Relaxed structures: MgZnO2

Biaxial strain was applied to MgZnO2 in the (110) plane. Positive strain is tensile. Indices refer to the conventional cell of the ordered crystal (P-4m2). On the cubic axes of the simpler crystal in which Mg and Zn aren't told apart, (110) is of the type {100}. The atoms and the rest of the lattice relaxed, so that the only stress is the imposed one.

MgZnO2 (P-4m2), -0.8% biaxial strain in the (110) plane, relaxed in PBE (Quantum ESPRESSO):
{"group": "C222", "cell": {"a": 4.598, "b": 4.687, "c": 4.527}, "sites": [["Mg", "2a", 0, 0, 0], ["O", "4k", 0.25, 0.25, 0.754], ["Zn", "2c", 0, 0.5, 0.5]]}

MgZnO2 (P-4m2), -1.6% biaxial strain in the (110) plane, relaxed in PBE (Quantum ESPRESSO):
{"group": "C222", "cell": {"a": 4.561, "b": 4.737, "c": 4.49}, "sites": [["Mg", "2a", 0, 0, 0], ["O", "4k", 0.25, 0.25, 0.7541], ["Zn", "2c", 0, 0.5, 0.5]]}

MgZnO2 (P-4m2), -2.4% biaxial strain in the (110) plane, relaxed in PBE (Quantum ESPRESSO):
{"group": "C222", "cell": {"a": 4.524, "b": 4.785, "c": 4.454}, "sites": [["Mg", "2a", 0, 0, 0], ["O", "4k", 0.25, 0.25, 0.754], ["Zn", "2c", 0, 0.5, 0.5]]}

MgZnO2 (P-4m2), -2.4% biaxial strain in the (110) plane, other dimensions held, relaxed in PBE (Quantum ESPRESSO):
{"group": "C222", "cell": {"a": 4.524, "b": 4.635, "c": 4.454}, "sites": [["Mg", "2a", 0, 0, 0], ["O", "4k", 0.25, 0.25, 0.7544], ["Zn", "2c", 0, 0.5, 0.5]]}
